Computed properties of Cs4Pb4I9Br3 (Pm)

Cs4Pb4I9Br3 was built from CsPbBr3 (Pnma) by replacing 75% of the Br by I in an ordered pattern.

Method
We optimised the atoms and lattice with plane-wave HSE06 in VASP, keeping the symmetry. For comparison we relaxed it with r2SCAN (VASP).

Computing times, on virtual CPUs of a shared Intel Xeon server
Method | k-points | One run
HSE06 (VASP) | 2×4×1 | 12 min on 16 CPUs
r2SCAN (VASP) | 3×5×2 | 4 min on 12 CPUs
HSE12s (VASP) | 1×3×1 | 4.8 min on 4 CPUs
One run is the wall time to compute the 20-atom cell from scratch, at fixed geometry with those k-points, plus any analysis of its bands, orbitals and charges, which differs between methods. Semilocal runs correct the energies, forces and stresses of HSE06 (VASP) for a coarse k-mesh, and a single run's time leaves them out.

Spin-orbit coupling is left out of the properties listed below, though the crystal holds I and Pb. The formation energy's elemental references include the Br2 molecule and the I2 molecule. The HSE06 k-mesh is coarse, which can put its gap about 0.05 eV off.

Structure
The crystal is monoclinic (Pm). Its primitive cell in fractional coordinates:
a, b, c = 10.811, 4.764, 17.769 Å; α, β, γ = 90°, 90.44°, 90°
I 0.7064 0.25 0.2907
I 0.2885 0.75 0.7156
I 0.7886 0.75 0.7837
I 0.205 0.25 0.2135
I 0.1616 0.75 0.9949
I 0.6676 0.75 0.5075
I 0.0269 0.75 0.387
I 0.5272 0.75 0.112
I 0.4829 0.25 0.892
Br 0.8307 0.25 0.0001
Br 0.3289 0.25 0.5012
Br 0.9993 0.25 0.6003
Cs 0.5635 0.25 0.6715
Cs 0.4201 0.75 0.337
Cs 0.9177 0.75 0.1652
Cs 0.0641 0.25 0.8238
Pb 0.8428 0.25 0.4434
Pb 0.1685 0.75 0.5576
Pb 0.6728 0.75 0.9428
Pb 0.3367 0.25 0.0603

Properties
Band gap (eV): HSE06 gives 3.25, r2SCAN gives 2.82
Formation energy (eV/atom): HSE06 gives −1.272, r2SCAN gives −1.412
Volume per atom (Å³): HSE06 gives 45.76, r2SCAN gives 44.76

In HSE06 the gap is indirect; the conduction edge is mainly Pb p.

Experiment
The measured band gap is 1.87 eV (Bahadur et al., 2023; one of 2 reports; on samples of about this composition whose sites are disordered), while HSE06 gives 3.25 eV.

Stability
At 0 K, the machine-learned potential PET-MAD-S 1.6 finds no imaginary vibration in a supercell of 40 atoms. Its HSE06 energy of mixing from CsPbBr3 and CsPbI3 in the Pnma structure is +7 meV/atom.